Orthorhombic ReMoO6 from first principles

ReMoO6 was built from WMoO6 (Pmm2; itself made from WO3 by substitution) by replacing W by Re.

Structure relaxed by PBEsol in the program VASP. Relaxed separately: the machine-learned potential SevenNet-l3i5.

Computing times, on virtual CPUs of a shared server
Method | k-points | One run
PBEsol (VASP) | 11×5×10 | 3.1 min on 2 CPUs
SevenNet-l3i5 | n/a | under 1 s on 1 CPU
One run is the wall time to compute the 8-atom cell from scratch, at fixed geometry with those k-points, plus any analysis of its bands, orbitals and charges, which differs between methods.

A machine-learned potential finds that this structure, once disturbed, distorts and gains at least 8 meV per atom. The density of states is a broadened average over interpolated bands, and can be 20% or more from the value at the Fermi level itself.

The crystal is orthorhombic (Pmm2). Its primitive cell in extended XYZ format, in Å:
8
Lattice="0 3.7667 0 7.5466 0 0 0 0 -3.8019" pbc="T T T"
O 0 1.883 -3.775
O 3.773 1.883 -3.747
O 3.773 0 -1.867
O 0 0 -1.915
O 1.908 0 -0.011
O 5.639 0 -0.011
Mo 0 0 -0.147
Re 3.773 0 -3.735

Property | PBEsol | SevenNet-l3i5
Formation energy (eV/atom) | −1.826 | n/a
Volume per atom (Å³) | 13.51 | 13.93
Density of states at E_F (states/eV per atom) | 0.15 | n/a

It has no band gap in PBEsol, and the states at the Fermi level are mainly Re d and O p.

At 0 K, SevenNet-l3i5 finds it unstable, with imaginary vibration at the zone centre (down to 141i cm⁻¹).